Relaxed structures: BaAl2SnO6

Hydrostatic pressure was applied to BaAl2SnO6. The atoms and the lattice relaxed at each pressure.

BaAl2SnO6 (P4/mmm), unstable to distortion according to a learned potential, relaxed in BEEF-vdW (VASP):
{"group": "P4/mmm", "cell": {"a": 3.86, "c": 7.501}, "sites": [["Al", "2g", 0, 0, 0.2417], ["Ba", "1d", 0.5, 0.5, 0.5], ["O", "1a", 0, 0, 0], ["O", "1b", 0, 0, 0.5], ["O", "4i", 0, 0.5, 0.2208], ["Sn", "1c", 0.5, 0.5, 0]]}

BaAl2SnO6 (P4/mmm), unstable to distortion according to a learned potential, relaxed in revTPSS (VASP):
{"group": "P4/mmm", "cell": {"a": 3.81, "c": 7.401}, "sites": [["Al", "2g", 0, 0, 0.2422], ["Ba", "1d", 0.5, 0.5, 0.5], ["O", "1a", 0, 0, 0], ["O", "1b", 0, 0, 0.5], ["O", "4i", 0, 0.5, 0.2184], ["Sn", "1c", 0.5, 0.5, 0]]}

BaAl2SnO6 (P4/mmm), unstable to distortion according to a learned potential, relaxed in LDA (SIESTA):
{"group": "P4/mmm", "cell": {"a": 3.775, "c": 7.34}, "sites": [["Al", "2g", 0, 0, 0.2432], ["Ba", "1d", 0.5, 0.5, 0.5], ["O", "1a", 0, 0, 0], ["O", "1b", 0, 0, 0.5], ["O", "4i", 0, 0.5, 0.2206], ["Sn", "1c", 0.5, 0.5, 0]]}

BaAl2SnO6 (P4/mmm), at 4 GPa, relaxed in r2SCAN (VASP):
{"group": "P4/mmm", "cell": {"a": 3.775, "c": 7.331}, "sites": [["Al", "2g", 0, 0, 0.2416], ["Ba", "1d", 0.5, 0.5, 0.5], ["O", "1a", 0, 0, 0], ["O", "1b", 0, 0, 0.5], ["O", "4i", 0, 0.5, 0.2168], ["Sn", "1c", 0.5, 0.5, 0]]}

BaAl2SnO6 (P4/mmm), at 4 GPa, relaxed in BEEF-vdW (VASP):
{"group": "P4/mmm", "cell": {"a": 3.827, "c": 7.439}, "sites": [["Al", "2g", 0, 0, 0.2423], ["Ba", "1d", 0.5, 0.5, 0.5], ["O", "1a", 0, 0, 0], ["O", "1b", 0, 0, 0.5], ["O", "4i", 0, 0.5, 0.2204], ["Sn", "1c", 0.5, 0.5, 0]]}

BaAl2SnO6 (P4/mmm), at 4 GPa, relaxed in LDA (SIESTA):
{"group": "P4/mmm", "cell": {"a": 3.749, "c": 7.291}, "sites": [["Al", "2g", 0, 0, 0.2437], ["Ba", "1d", 0.5, 0.5, 0.5], ["O", "1a", 0, 0, 0], ["O", "1b", 0, 0, 0.5], ["O", "4i", 0, 0.5, 0.2204], ["Sn", "1c", 0.5, 0.5, 0]]}

BaAl2SnO6 (P4/mmm), at 8 GPa, relaxed in r2SCAN (VASP):
{"group": "P4/mmm", "cell": {"a": 3.75, "c": 7.287}, "sites": [["Al", "2g", 0, 0, 0.2422], ["Ba", "1d", 0.5, 0.5, 0.5], ["O", "1a", 0, 0, 0], ["O", "1b", 0, 0, 0.5], ["O", "4i", 0, 0.5, 0.217], ["Sn", "1c", 0.5, 0.5, 0]]}

BaAl2SnO6 (P4/mmm), at 8 GPa, relaxed in BEEF-vdW (VASP):
{"group": "P4/mmm", "cell": {"a": 3.798, "c": 7.385}, "sites": [["Al", "2g", 0, 0, 0.2429], ["Ba", "1d", 0.5, 0.5, 0.5], ["O", "1a", 0, 0, 0], ["O", "1b", 0, 0, 0.5], ["O", "4i", 0, 0.5, 0.2202], ["Sn", "1c", 0.5, 0.5, 0]]}

BaAl2SnO6 (P4/mmm), at 8 GPa, relaxed in LDA (SIESTA):
{"group": "P4/mmm", "cell": {"a": 3.725, "c": 7.247}, "sites": [["Al", "2g", 0, 0, 0.2441], ["Ba", "1d", 0.5, 0.5, 0.5], ["O", "1a", 0, 0, 0], ["O", "1b", 0, 0, 0.5], ["O", "4i", 0, 0.5, 0.2204], ["Sn", "1c", 0.5, 0.5, 0]]}

BaAl2SnO6 (P4/mmm), at 12 GPa, relaxed in r2SCAN (VASP):
{"group": "P4/mmm", "cell": {"a": 3.728, "c": 7.248}, "sites": [["Al", "2g", 0, 0, 0.2426], ["Ba", "1d", 0.5, 0.5, 0.5], ["O", "1a", 0, 0, 0], ["O", "1b", 0, 0, 0.5], ["O", "4i", 0, 0.5, 0.2172], ["Sn", "1c", 0.5, 0.5, 0]]}

BaAl2SnO6 (P4/mmm), at 12 GPa, relaxed in BEEF-vdW (VASP):
{"group": "P4/mmm", "cell": {"a": 3.772, "c": 7.337}, "sites": [["Al", "2g", 0, 0, 0.2434], ["Ba", "1d", 0.5, 0.5, 0.5], ["O", "1a", 0, 0, 0], ["O", "1b", 0, 0, 0.5], ["O", "4i", 0, 0.5, 0.2201], ["Sn", "1c", 0.5, 0.5, 0]]}

BaAl2SnO6 (P4/mmm), at 12 GPa, relaxed in revTPSS (VASP):
{"group": "P4/mmm", "cell": {"a": 3.734, "c": 7.262}, "sites": [["Al", "2g", 0, 0, 0.2439], ["Ba", "1d", 0.5, 0.5, 0.5], ["O", "1a", 0, 0, 0], ["O", "1b", 0, 0, 0.5], ["O", "4i", 0, 0.5, 0.2188], ["Sn", "1c", 0.5, 0.5, 0]]}

BaAl2SnO6 (P4/mmm), at 12 GPa, relaxed in LDA (SIESTA):
{"group": "P4/mmm", "cell": {"a": 3.703, "c": 7.206}, "sites": [["Al", "2g", 0, 0, 0.2445], ["Ba", "1d", 0.5, 0.5, 0.5], ["O", "1a", 0, 0, 0], ["O", "1b", 0, 0, 0.5], ["O", "4i", 0, 0.5, 0.2204], ["Sn", "1c", 0.5, 0.5, 0]]}
